Relaxed structures: Ga2O3

The outermost plane of Ga on both faces of a (0001) film of Ga2O3 was replaced by Y, In or Lu. The film has 20 atoms in its cell. They relaxed, at the in-plane lattice that an earlier step gave it.

A (0001) film of Ga2O3, about 9 Å thick, relaxed in PBE (Quantum ESPRESSO):
20
Lattice="5.0627 0 0 -2.5313 4.3844 0 0 0 21.4787" pbc="T T F"
O -0.737 1.529 7.322
Ga 2.531 1.461 7.265
O 1.575 2.982 7.322
O -0.838 4.258 7.322
Ga 0 0 8.193
Ga 0 2.923 8.595
O 3.494 0.009 9.585
O 0.792 1.354 9.585
O 3.308 3.022 9.585
Ga 2.531 1.461 10.493
Ga 0 0 10.986
O 1.74 0.107 11.894
O 4.1 1.453 11.894
O 1.755 2.824 11.894
Ga 0 2.923 12.884
Ga 2.531 1.461 13.286
Ga 0 0 14.214
O 0.838 1.588 14.157
O -1.575 2.864 14.157
O 0.737 4.316 14.157

A (0001) film of Ga2O3, about 9 Å thick, with Y for the outermost Ga, relaxed in PBE (Quantum ESPRESSO) (doubtful):
20
Lattice="5.0627 0 0 -2.5313 4.3844 0 0 0 19.9643" pbc="T T F"
Y 2.531 1.461 5.896
O -0.577 1.509 6.506
O 1.513 3.13 6.506
O -0.936 4.129 6.506
Ga 0 0 7.508
Ga 0 2.923 7.808
O 3.489 0.009 8.824
O 0.795 1.359 8.824
O 3.31 3.017 8.824
Ga 2.531 1.461 9.684
Ga 0 0 10.281
O 1.736 0.103 11.14
O 4.105 1.452 11.14
O 1.752 2.829 11.14
Ga 0 2.923 12.156
Ga 2.531 1.461 12.456
O 0.936 1.717 13.458
O -1.513 2.716 13.458
O 0.577 4.336 13.458
Y 0 0 14.068

A (0001) film of Ga2O3, about 9 Å thick, with In for the outermost Ga, relaxed in PBE (Quantum ESPRESSO):
20
Lattice="5.0627 0 0 -2.5313 4.3844 0 0 0 19.9643" pbc="T T F"
In 2.531 1.461 6.243
O -0.558 1.521 6.503
O 1.493 3.14 6.503
O -0.935 4.107 6.503
Ga 0 0 7.476
Ga 0 2.923 7.813
O 3.486 0.018 8.822
O 0.804 1.357 8.822
O 3.304 3.01 8.822
Ga 2.531 1.461 9.716
Ga 0 0 10.248
O 1.728 0.105 11.143
O 4.108 1.444 11.143
O 1.758 2.836 11.143
Ga 0 2.923 12.151
Ga 2.531 1.461 12.489
O 0.935 1.739 13.461
O -1.493 2.705 13.461
O 0.558 4.324 13.461
In 0 0 13.722

A (0001) film of Ga2O3, about 9 Å thick, with Lu for the outermost Ga, relaxed in PBE (Quantum ESPRESSO) (doubtful):
20
Lattice="5.0627 0 0 -2.5313 4.3844 0 0 0 19.9643" pbc="T T F"
Lu 2.531 1.461 5.94
O -0.639 1.511 6.531
O 1.543 3.076 6.531
O -0.904 4.182 6.531
Ga 0 0 7.508
Ga 0 2.923 7.82
O 3.492 0.003 8.829
O 0.788 1.358 8.829
O 3.313 3.023 8.829
Ga 2.531 1.461 9.678
Ga 0 0 10.286
O 1.743 0.103 11.136
O 4.101 1.458 11.136
O 1.749 2.823 11.136
Ga 0 2.923 12.145
Ga 2.531 1.461 12.457
O 0.904 1.663 13.433
O -1.543 2.77 13.433
O 0.639 4.335 13.433
Lu 0 0 14.024
